Relaxed structures: Ga6SbBi5

A uniaxial stress strained Ga6SbBi5 along [010]. Positive strain is tensile. Indices refer to the conventional cell of the ordered crystal (Cm). On the cubic axes of the simpler crystal in which Sb and Bi aren't told apart, [010] is of the type <110>. The atoms and the rest of the lattice relaxed, so that the only stress is the imposed one.

Ga6SbBi5 (Cm), relaxed in BLYP (SIESTA):
{"group": "Cm", "cell": {"a": 15.431, "b": 4.666, "c": 13.154, "beta": 115.28}, "sites": [["Bi", "2a", 0.0002, 0, 0.0005], ["Bi", "2a", 0.1663, 0.5, 0.8312], ["Bi", "2a", 0.167, 0.5, 0.3357], ["Bi", "2a", 0.3331, 0, 0.6646], ["Bi", "2a", 0.3339, 0, 0.169], ["Ga", "2a", 0.0006, 0.5, 0.126], ["Ga", "2a", 0.1622, 0, 0.4586], ["Ga", "2a", 0.1667, 0, 0.9576], ["Ga", "2a", 0.3341, 0.5, 0.7903], ["Ga", "2a", 0.3366, 0.5, 0.2968], ["Ga", "2a", 0.4994, 0, 0.6193], ["Sb", "2a", 0.4999, 0.5, 0.5005]]}

Ga6SbBi5 (Cm), -1.5% uniaxial strain along [010], relaxed in PBEsol (GPAW):
{"group": "Cm", "cell": {"a": 14.773, "b": 4.389, "c": 12.658, "beta": 115.39}, "sites": [["Bi", "2a", 0.0001, 0, 0.9997], ["Bi", "2a", 0.1662, 0.5, 0.8304], ["Bi", "2a", 0.167, 0.5, 0.3349], ["Bi", "2a", 0.3332, 0, 0.6638], ["Bi", "2a", 0.3338, 0, 0.1682], ["Ga", "2a", 0.0006, 0.5, 0.1267], ["Ga", "2a", 0.1623, 0, 0.4594], ["Ga", "2a", 0.167, 0, 0.9584], ["Ga", "2a", 0.3341, 0.5, 0.7911], ["Ga", "2a", 0.3364, 0.5, 0.2973], ["Ga", "2a", 0.4994, 0, 0.6201], ["Sb", "2a", 0.4998, 0.5, 0.5]]}

Ga6SbBi5 (Cm), -1.5% uniaxial strain along [010], relaxed in BLYP (SIESTA):
{"group": "Cm", "cell": {"a": 15.458, "b": 4.596, "c": 13.243, "beta": 115.4}, "sites": [["Bi", "2a", 0.0001, 0, 0.9999], ["Bi", "2a", 0.1663, 0.5, 0.8306], ["Bi", "2a", 0.1669, 0.5, 0.3351], ["Bi", "2a", 0.3331, 0, 0.664], ["Bi", "2a", 0.3339, 0, 0.1684], ["Ga", "2a", 0.0006, 0.5, 0.1266], ["Ga", "2a", 0.1622, 0, 0.4593], ["Ga", "2a", 0.1667, 0, 0.9582], ["Ga", "2a", 0.3341, 0.5, 0.7909], ["Ga", "2a", 0.3366, 0.5, 0.2974], ["Ga", "2a", 0.4994, 0, 0.6198], ["Sb", "2a", 0.4999, 0.5, 0.5]]}

Ga6SbBi5 (Cm), -3% uniaxial strain along [010], relaxed in PBEsol (GPAW):
{"group": "Cm", "cell": {"a": 14.808, "b": 4.323, "c": 12.746, "beta": 115.5}, "sites": [["Bi", "2a", 0.0002, 0, 0.9989], ["Bi", "2a", 0.1661, 0.5, 0.8296], ["Bi", "2a", 0.167, 0.5, 0.3342], ["Bi", "2a", 0.3331, 0, 0.6631], ["Bi", "2a", 0.3339, 0, 0.1676], ["Ga", "2a", 0.0007, 0.5, 0.1274], ["Ga", "2a", 0.1624, 0, 0.4602], ["Ga", "2a", 0.1671, 0, 0.9592], ["Ga", "2a", 0.3341, 0.5, 0.7918], ["Ga", "2a", 0.3364, 0.5, 0.298], ["Ga", "2a", 0.4994, 0, 0.6207], ["Sb", "2a", 0.4998, 0.5, 0.4993]]}

Ga6SbBi5 (Cm), -3% uniaxial strain along [010], relaxed in BLYP (SIESTA):
{"group": "Cm", "cell": {"a": 15.492, "b": 4.526, "c": 13.332, "beta": 115.53}, "sites": [["Bi", "2a", 0.0001, 0, 0.9992], ["Bi", "2a", 0.1663, 0.5, 0.8299], ["Bi", "2a", 0.1669, 0.5, 0.3344], ["Bi", "2a", 0.3332, 0, 0.6633], ["Bi", "2a", 0.3339, 0, 0.1678], ["Ga", "2a", 0.0006, 0.5, 0.1273], ["Ga", "2a", 0.1623, 0, 0.46], ["Ga", "2a", 0.1668, 0, 0.9588], ["Ga", "2a", 0.3341, 0.5, 0.7915], ["Ga", "2a", 0.3366, 0.5, 0.298], ["Ga", "2a", 0.4994, 0, 0.6202], ["Sb", "2a", 0.4999, 0.5, 0.4994]]}

Ga6SbBi5 (Cm), -4.5% uniaxial strain along [010], relaxed in PBEsol (GPAW):
{"group": "Cm", "cell": {"a": 14.853, "b": 4.256, "c": 12.838, "beta": 115.6}, "sites": [["Bi", "2a", 0.1662, 0.5, 0.8332], ["Bi", "2a", 0.1669, 0.5, 0.3376], ["Bi", "2a", 0.333, 0, 0.6666], ["Bi", "2a", 0.334, 0, 0.1712], ["Bi", "2a", 0.4998, 0.5, 0.0019], ["Ga", "2a", 0.0006, 0.5, 0.3788], ["Ga", "2a", 0.1636, 0, 0.7012], ["Ga", "2a", 0.1659, 0, 0.2073], ["Ga", "2a", 0.3329, 0.5, 0.0401], ["Ga", "2a", 0.3375, 0.5, 0.5389], ["Ga", "2a", 0.4993, 0, 0.8718], ["Sb", "2a", 0.0002, 0, 0.5014]]}

Ga6SbBi5 (Cm), -4.5% uniaxial strain along [010], relaxed in BLYP (SIESTA):
{"group": "Cm", "cell": {"a": 15.535, "b": 4.456, "c": 13.426, "beta": 115.63}, "sites": [["Bi", "2a", 0.0001, 0, 0.9984], ["Bi", "2a", 0.1662, 0.5, 0.8291], ["Bi", "2a", 0.1669, 0.5, 0.3337], ["Bi", "2a", 0.3332, 0, 0.6626], ["Bi", "2a", 0.3339, 0, 0.167], ["Ga", "2a", 0.0006, 0.5, 0.1281], ["Ga", "2a", 0.1623, 0, 0.4609], ["Ga", "2a", 0.1668, 0, 0.9596], ["Ga", "2a", 0.334, 0.5, 0.7923], ["Ga", "2a", 0.3367, 0.5, 0.2988], ["Ga", "2a", 0.4995, 0, 0.6206], ["Sb", "2a", 0.4999, 0.5, 0.4988]]}

Ga6SbBi5 (Cm), -4.5% uniaxial strain along [010], other dimensions held, relaxed in PBEsol (GPAW):
{"group": "Cm", "cell": {"a": 14.742, "b": 4.256, "c": 12.566, "beta": 115.25}, "sites": [["Bi", "2a", 0.0002, 0, 0.9982], ["Bi", "2a", 0.1661, 0.5, 0.829], ["Bi", "2a", 0.1671, 0.5, 0.3335], ["Bi", "2a", 0.333, 0, 0.6624], ["Bi", "2a", 0.3338, 0, 0.1669], ["Ga", "2a", 0.0007, 0.5, 0.128], ["Ga", "2a", 0.1623, 0, 0.4608], ["Ga", "2a", 0.1671, 0, 0.9599], ["Ga", "2a", 0.3341, 0.5, 0.7925], ["Ga", "2a", 0.3364, 0.5, 0.2987], ["Ga", "2a", 0.4994, 0, 0.6214], ["Sb", "2a", 0.4998, 0.5, 0.4988]]}

Ga6SbBi5 (Cm), -4.5% uniaxial strain along [010], other dimensions held, relaxed in BLYP (SIESTA):
{"group": "Cm", "cell": {"a": 15.431, "b": 4.456, "c": 13.155, "beta": 115.28}, "sites": [["Bi", "2a", 0.0001, 0, 0.9984], ["Bi", "2a", 0.1662, 0.5, 0.8292], ["Bi", "2a", 0.167, 0.5, 0.3337], ["Bi", "2a", 0.3331, 0, 0.6626], ["Bi", "2a", 0.3339, 0, 0.1672], ["Ga", "2a", 0.0006, 0.5, 0.1279], ["Ga", "2a", 0.1623, 0, 0.4607], ["Ga", "2a", 0.1668, 0, 0.9595], ["Ga", "2a", 0.3341, 0.5, 0.7922], ["Ga", "2a", 0.3367, 0.5, 0.2988], ["Ga", "2a", 0.4994, 0, 0.6208], ["Sb", "2a", 0.4999, 0.5, 0.499]]}
